Relaxed structures: Cu3Sn

In Cu3Sn, one Sn atom in 6 was replaced by Be, Ca or Y. All runs used one cell of 24 atoms, in which the atoms and the lattice relaxed.

Be substituting for Sn in Cu3Sn (P63/mmc), 1 in 6, relaxed in r2SCAN:
{"group": "R32", "cell": {"a": 9.389, "c": 12.763}, "sites": [["Be", "3a", 0, 0, 0], ["Cu", "9d", 0, 0.5221, 0], ["Cu", "9e", 0, 0.8058, 0.5], ["Cu", "18f", 0.0036, 0.8405, 0.8391], ["Cu", "18f", 0.0167, 0.5129, 0.6659], ["Sn", "6c", 0, 0, 0.3382], ["Sn", "9e", 0, 0.3303, 0.5]]}

Be substituting for Sn in Cu3Sn (P63/mmc), 1 in 6, relaxed in PBEsol:
{"group": "R32", "cell": {"a": 9.345, "c": 12.697}, "sites": [["Be", "3b", 0, 0, 0.5], ["Cu", "9d", 0, 0.8057, 0], ["Cu", "9e", 0, 0.5214, 0.5], ["Cu", "18f", 0.0037, 0.8407, 0.3388], ["Cu", "18f", 0.0162, 0.5128, 0.1658], ["Sn", "6c", 0, 0, 0.1612], ["Sn", "9d", 0, 0.3302, 0]]}

Ca substituting for Sn in Cu3Sn (P63/mmc), 1 in 6, relaxed in r2SCAN:
{"group": "R32", "cell": {"a": 9.737, "c": 12.679}, "sites": [["Ca", "3b", 0, 0, 0.5], ["Cu", "9d", 0, 0.8429, 0], ["Cu", "9e", 0, 0.4991, 0.5], ["Cu", "18f", 0.0106, 0.5257, 0.8289], ["Cu", "18f", 0.0127, 0.8082, 0.6708], ["Sn", "6c", 0, 0, 0.1788], ["Sn", "9d", 0, 0.3494, 0]]}

Ca substituting for Sn in Cu3Sn (P63/mmc), 1 in 6, relaxed in PBEsol:
{"group": "R32", "cell": {"a": 9.657, "c": 12.651}, "sites": [["Ca", "3b", 0, 0, 0.5], ["Cu", "9d", 0, 0.8414, 0], ["Cu", "9e", 0, 0.5006, 0.5], ["Cu", "18f", 0.0095, 0.5236, 0.8295], ["Cu", "18f", 0.0113, 0.8097, 0.6702], ["Sn", "6c", 0, 0, 0.178], ["Sn", "9d", 0, 0.3472, 0]]}

Y substituting for Sn in Cu3Sn (P63/mmc), 1 in 6, relaxed in r2SCAN:
{"group": "R32", "cell": {"a": 9.743, "c": 12.661}, "sites": [["Cu", "9d", 0, 0.498, 0], ["Cu", "9e", 0, 0.8423, 0.5], ["Cu", "18f", 0.0095, 0.5264, 0.3294], ["Cu", "18f", 0.0122, 0.809, 0.1705], ["Sn", "6c", 0, 0, 0.3214], ["Sn", "9e", 0, 0.3494, 0.5], ["Y", "3a", 0, 0, 0]]}

Y substituting for Sn in Cu3Sn (P63/mmc), 1 in 6, relaxed in PBEsol:
{"group": "R32", "cell": {"a": 9.666, "c": 12.631}, "sites": [["Cu", "9d", 0, 0.841, 0], ["Cu", "9e", 0, 0.4993, 0.5], ["Cu", "18f", 0.0084, 0.5244, 0.8299], ["Cu", "18f", 0.0109, 0.8104, 0.6699], ["Sn", "6c", 0, 0, 0.1778], ["Sn", "9d", 0, 0.3474, 0], ["Y", "3b", 0, 0, 0.5]]}

Y substituting for Sn in Cu3Sn (P63/mmc), 1 in 6, relaxed in r2SCAN+SOC:
{"group": "R32", "cell": {"a": 9.743, "c": 12.656}, "sites": [["Cu", "9d", 0, 0.4978, 0], ["Cu", "9e", 0, 0.8424, 0.5], ["Cu", "18f", 0.0095, 0.5265, 0.3293], ["Cu", "18f", 0.0122, 0.809, 0.1705], ["Sn", "6c", 0, 0, 0.3214], ["Sn", "9e", 0, 0.3495, 0.5], ["Y", "3a", 0, 0, 0]]}
